Crystal record: Nb2TaAu2 (I4/mmm)

Nb2TaAu2 was modelled from Nb2VAu2 (I4/mmm) by replacing V by Ta.

The geometry is from r2SCAN (our DFT code, 500 eV cutoff) under symmetry constraints. Values from the hybrid HSE06 (our DFT code), PBEsol (our DFT code) and the machine-learned potential PET-MAD-S 1.6 follow a separate relaxation.

Computing times, on virtual CPUs of a shared AMD EPYC server
Method | k-points | One run
r2SCAN (our DFT code) | 11×11×11 | 42 s on 1 CPU
r2SCAN (VASP) | 11×11×11 | not given
PBEsol (our DFT code) | 11×11×11 | 31 s on 1 CPU
MS-PBEl (VASP) | 11×11×11 | not given
r2SCAN+SOC (our DFT code) | 11×11×11 | 75 s on 2 CPUs
HSE06 (our DFT code) | 9×9×9 | 30 s on 8 CPUs
PET-MAD-S 1.6 | n/a | under 1 s on 1 CPU
One run is the wall time to compute the 5-atom cell from scratch, at fixed geometry with those k-points, plus any analysis of its bands, orbitals and charges, which differs between methods.

HSE06 tends to make a metal's bands too wide and its moments too large, so a GGA is often nearer to measurement. The density of states is a broadened average over interpolated bands, and can be 20% or more from the value at the Fermi level itself.

The crystal is tetragonal, I4/mmm (No. 139), with a = 3.396 Å, c = 15.309 Å. Its sites are Ta 2a (0, 0, 0); Nb 4e (0, 0, 0.3991); Au 4e (0, 0, 0.1995).

At 0 K, PBEsol finds no imaginary vibration at the zone centre.

Property | r2SCAN | HSE06 | PBEsol | PET-MAD-S 1.6
Formation energy (eV/atom) | −0.183 | −0.174 | −0.184 | −0.178
Volume per atom (Å³) | 17.66 | 17.55 | 17.26 | 17.70
Bulk modulus (GPa) | 193 | 197 | 202 | 159
Density of states at E_F (states/eV per atom) | 0.64 | 0.51 | 0.66 | n/a
Shear modulus (GPa) | 67 | 72 | 72 | 58
Debye temperature from elasticity (K) | 279 | 287 | 287 | 258
Highest phonon at Γ (cm⁻¹) | n/a | 211 | 208 | 189

It has no band gap in r2SCAN. It has none in HSE06 either.